Computed properties of PtRh3Ni2Al6 (I4mm)

PtRh3Ni2Al6 was derived from Rh2NiAl3 (P4/mmm) by replacing 25% of the Rh by Pt in an ordered pattern.

The DFT code relaxed the cell in r2SCAN, with the DFT code's soft PAW datasets, plane waves to 500 eV, Gaussian smearing of 0.1 eV. A copy was also relaxed with the machine-learned potential SevenNet-0.

Computing times, on virtual CPUs of a shared AMD EPYC server
Method | k-points | One run
r2SCAN | 8×8×8 | 2.1 min on 1 CPU
r2SCAN+rVV10 | 8×8×8 | 73 s on 1 CPU
SevenNet-0 | n/a | under 1 s on 1 CPU
One run is the wall time to compute the 12-atom cell from scratch, at fixed geometry with those k-points, plus any analysis of its bands, orbitals and charges, which differs between methods.

The properties listed below are for a state with no moment on Ni. The density of states is a broadened average over interpolated bands, and can be 20% or more from the value at the Fermi level itself.

Property | r2SCAN | SevenNet-0
Formation energy (eV/atom) | −0.962 | −0.932
Volume per atom (Å³) | 12.94 | 13.31
Bulk modulus (GPa) | 199 | 166
Density of states within 0.4 eV of E_F (states/eV per atom) | 0.38 | n/a
Shear modulus (GPa) | 88 | 21
Debye temperature from elasticity (K) | 460 | 228

It has no band gap in r2SCAN, and the states at the Fermi level are mainly Al p, Rh d and Ni d.

At 0 K, PBEsol in a DFT program finds no imaginary vibration at the zone centre.

The crystal is tetragonal (I4mm). Its primitive cell in POSCAR format:
PtRh3Ni2Al6
1.0
-2.92 2.92 0
-2.92 -2.92 0
2.92 0 9.105
Al Ni Pt Rh
6 2 1 3
Direct
0.253 0.753 0.506
0.753 0.253 0.506
0.0757 0.5757 0.1515
0.5757 0.0757 0.1515
0.4214 0.9214 0.8428
0.9214 0.4214 0.8428
0.9969 0.9969 0.9939
0.5005 0.5005 0.0009
0.1646 0.1646 0.3291
0.6656 0.6656 0.3311
0.3372 0.3372 0.6745
0.835 0.835 0.6701